VMo2SiN2 (P4mm)

VMo2SiN2 was modelled from CrMo2SiN2 (P4mm; itself made from NbCrN by substitution) by replacing Cr by V.

Method
VASP relaxed the cell in r2SCAN, with PBE PAW potentials (N, Si, V_sv, Mo_sv), a 520 eV cutoff, Gaussian smearing of 0.1 eV. That geometry also served for the hybrid HSE06 (VASP) and RPA@r2SCAN (VASP). A copy was also relaxed with PBEsol (VASP).

Computing times, on virtual CPUs of a shared Intel Xeon server
Method | k-points | One run
r2SCAN (VASP) | 13×13×5 | 2.7 min on 1 CPU
PBEsol (VASP) | 13×13×5 | 76 s on 1 CPU
LAK (VASP) | 13×13×5 | 4.8 min on 1 CPU
HSE06 (VASP) | 10×10×4 | 7.6 min on 16 CPUs
RPA@r2SCAN (VASP) | n/a | 63 min on 16 CPUs
One run is the wall time to compute the 6-atom cell from scratch, at fixed geometry with those k-points, plus any analysis of its bands, orbitals and charges, which differs between methods. HSE06 (VASP) takes its exact exchange from every second k-point along each axis. The RPA's time for a cell covers about twenty starts of its program, on the primitive cell and several k-meshes, which count as one run.

A machine-learned potential finds that this structure, once disturbed, distorts and gains at least 91 meV per atom. The RPA's numerical error is about 5 meV per atom in a crystal with a clear gap and 15 in one without, or at times three times that, so it doesn't resolve smaller differences. HSE06 tends to make a metal's bands too wide and its moments too large, so a GGA is often nearer to measurement. The density of states is a broadened average over interpolated bands, and can be 20% or more from the value at the Fermi level itself.

Structure
The crystal is tetragonal (P4mm). Its primitive cell in fractional coordinates:
a, b, c = 2.881, 2.881, 8.165 Å; α, β, γ = 90°, 90°, 90°
N 0 0 0.1495
N 0.5 0.5 0.9054
Si 0.5 0.5 0.5697
V 0 0 0.3984
Mo 0.5 0.5 0.1758
Mo 0 0 0.8013

Properties
Formation energy (eV/atom): r2SCAN gives −0.281, PBEsol gives −0.372, RPA@r2SCAN gives −0.156
Volume per atom (Å³): r2SCAN gives 11.30, PBEsol gives 11.09
Density of states at E_F (states/eV per atom): r2SCAN gives 0.56, HSE06 gives 0.32, PBEsol gives 0.64

It has no band gap in r2SCAN, and the states at the Fermi level are mainly Mo d and V d. It has none in HSE06 either.

Stability
At 0 K, the machine-learned potential PET-OMat-S finds it unstable, with imaginary vibration at the zone centre (down to 78i cm⁻¹).